Relaxed structures: Si2GeO6

In Si2GeO6, every Ge atom was replaced by C, Ti or Sn. Each began in the structure of Si2GeO6, and the atoms and the lattice relaxed within its symmetry.

SnSi2O6 (C222), held on the lattice of Si2GeO6, relaxed in r2SCAN (VASP):
{"group": "C222", "cell": {"a": 5.119, "b": 9.025, "c": 5.658}, "sites": [["O", "4h", 0, 0.2536, 0.5], ["O", "8l", 0.2401, 0.1033, 0.1785], ["Si", "4k", 0.25, 0.25, 0.3362], ["Sn", "2b", 0, 0.5, 0]]}
